Relaxed structures: PbTi2SnO6

The amount of F in PbTi2SnO6 was varied, by putting it in place of one O atom (1-fold site) in cells of 20 and 10 atoms. In each cell the atoms and the lattice relaxed.

PbTi2SnO6 (P4mm), relaxed in AM05+U (VASP) (doubtful: it relaxed to a cell whose proportions differ from the given one's by over 8%):
{"group": "P4mm", "cell": {"a": 5.562, "c": 4.091}, "sites": [["O", "2c", 0, 0.5, 0.9859], ["O", "4d", 0.2484, 0.2484, 0.5105], ["Pb", "1b", 0.5, 0.5, 0.8959], ["Sn", "1a", 0, 0, 0.844], ["Ti", "2c", 0, 0.5, 0.433]]}

PbTi2SnO6 (P4mm), relaxed in LDA (CP2K):
{"group": "P4mm", "cell": {"a": 5.396, "c": 4.228}, "sites": [["O", "2c", 0, 0.5, 0.0035], ["O", "4d", 0.2486, 0.2486, 0.5159], ["Pb", "1b", 0.5, 0.5, 0.8801], ["Sn", "1a", 0, 0, 0.8403], ["Ti", "2c", 0, 0.5, 0.4143]]}

F substituting for O (1-fold site) in PbTi2SnO6 (P4mm), 8.33% F, spin-polarized, relaxed in r2SCAN (VASP):
{"group": "Fmm2", "cell": {"a": 11.011, "b": 11.035, "c": 8.612}, "sites": [["F", "4a", 0, 0, 0.2362], ["O", "4a", 0, 0, 0.764], ["O", "8b", 0.25, 0.25, 0.246], ["O", "16e", 0.1219, 0.1234, 0.4943], ["O", "16e", 0.1251, 0.1283, 0.9896], ["Pb", "8d", 0.2451, 0, 0.3115], ["Sn", "8c", 0, 0.2448, 0.3411], ["Ti", "4a", 0, 0, 0.005], ["Ti", "4a", 0, 0, 0.5568], ["Ti", "8b", 0.25, 0.25, 0.0428]]}

F substituting for O (1-fold site) in PbTi2SnO6 (P4mm), 8.33% F, spin-polarized, relaxed in PBEsol (GPAW) (doubtful):
{"group": "Fmm2", "cell": {"a": 11.009, "b": 11.021, "c": 8.384}, "sites": [["F", "4a", 0, 0, 0.259], ["O", "4a", 0, 0, 0.7349], ["O", "8b", 0.25, 0.25, 0.2494], ["O", "16e", 0.1236, 0.1219, 0.0071], ["O", "16e", 0.1263, 0.1245, 0.5068], ["Pb", "8c", 0, 0.2464, 0.1909], ["Sn", "8d", 0.246, 0, 0.163], ["Ti", "4a", 0, 0, 0.4941], ["Ti", "4a", 0, 0, 0.9486], ["Ti", "8b", 0.25, 0.25, 0.4603]]}

F substituting for O (1-fold site) in PbTi2SnO6 (P4mm), 16.7% F, spin-polarized, relaxed in r2SCAN (VASP) (doubtful):
10
Lattice="-4.2798 0 0 0 -3.9156 3.9156 0 3.9613 3.9613" pbc="T T T"
Sn -3.491 0 0
O -2.222 -0.01 1.938
Ti -1.787 -1.958 1.958
O -0.045 -1.958 1.958
F -4.172 1.981 1.981
Ti -1.941 1.981 1.981
O -2.222 -1.977 3.905
Pb -3.728 0.023 3.938
O -2.222 2.023 3.972
O -2.222 0.056 5.939

F substituting for O (1-fold site) in PbTi2SnO6 (P4mm), 16.7% F, spin-polarized, relaxed in PBEsol (GPAW):
10
Lattice="-4.0968 0 0 0 -3.9482 3.9482 0 3.9461 3.9461" pbc="T T T"
Sn -3.367 0 0
O -4.078 -1.974 1.974
Ti -1.765 -1.974 1.974
O -2.1 0.006 1.958
F -4.002 1.973 1.973
Ti -1.895 1.973 1.973
Pb -3.611 -0.001 3.947
O -2.1 1.988 3.94
O -2.1 -1.99 3.954
O -2.1 -0.008 5.936

F substituting for O (1-fold site) in PbTi2SnO6 (P4mm), 16.7% F, spin-polarized, relaxed in AM05+U (VASP):
10
Lattice="-4.2629 0 0 0 -3.9516 3.9516 0 3.9984 3.9984" pbc="T T T"
Sn -3.489 0 0
Ti -1.804 -1.976 1.976
O -0.014 -1.976 1.976
O -2.222 -0.016 1.958
F -4.143 1.999 1.999
Ti -1.944 1.999 1.999
O -2.222 -1.994 3.935
Pb -3.672 0.023 3.975
O -2.222 2.04 4.015
O -2.222 0.063 5.992
